Crystal record: Mg3CrN4 (Pmn21)

The starting structure is a calculated one from the Alexandria database (agm006051157).

Method
Structure relaxed by r2SCAN in our DFT code. Relaxed separately: PBEsol (our DFT code) and the machine-learned potential PET-OMat-S.

Computing times, on virtual CPUs of a shared Intel Xeon server
Method | k-points | One run
r2SCAN (our DFT code) | 4×5×5 | 1.7 min on 1 CPU
r2SCAN (VASP) | 4×5×5 | not given
PBEsol (our DFT code) | 4×5×5 | 80 s on 1 CPU
mBJ (VASP) | 4×5×5 | not given
HISS (our DFT code) | 2×3×3 | 2.3 min on 1 CPU
HSE06 (our DFT code) | 2×3×3 | 89 s on 1 CPU
PET-OMat-S | n/a | under 1 s on 1 CPU
One run is the wall time to compute the 16-atom cell from scratch, at fixed geometry with those k-points, plus any analysis of its bands, orbitals and charges, which differs between methods. Semilocal runs correct the energies, forces and stresses of HSE06 (our DFT code) for a coarse k-mesh, and a single run's time leaves them out.

The properties listed below are for a state with no moment on Cr.

Structure
The crystal is orthorhombic (Pmn21). Its primitive cell in POSCAR format:
Mg3CrN4
1.0
6.5562 0 0
0 -5.6779 0
0 0 -5.1469
N Mg Cr
8 6 2
Direct
0 0.1176 0.5925
0.5 0.8824 0.0925
0 0.8214 0.157
0.5 0.1786 0.657
0.2215 0.6821 0.5943
0.2785 0.3179 0.0943
0.7785 0.6821 0.5943
0.7215 0.3179 0.0943
0 0.1525 0.001
0.5 0.8475 0.501
0.247 0.3282 0.4993
0.253 0.6718 0.9993
0.753 0.3282 0.4993
0.747 0.6718 0.9993
0 0.8259 0.4895
0.5 0.1741 0.9895

Mg has 4 N at 2.03 to 2.11 Å; Cr has 4 N at 1.71 to 1.75 Å.

Stability
At 0 K, PBEsol finds no imaginary vibration at the zone centre.

Properties
Method | Formation energy (eV/atom) | Bulk modulus (GPa) | Shear modulus (GPa)
r2SCAN | −0.878 | n/a | n/a
PBEsol | −0.794 | 130 | 53
PET-OMat-S | −0.793 | 124 | 57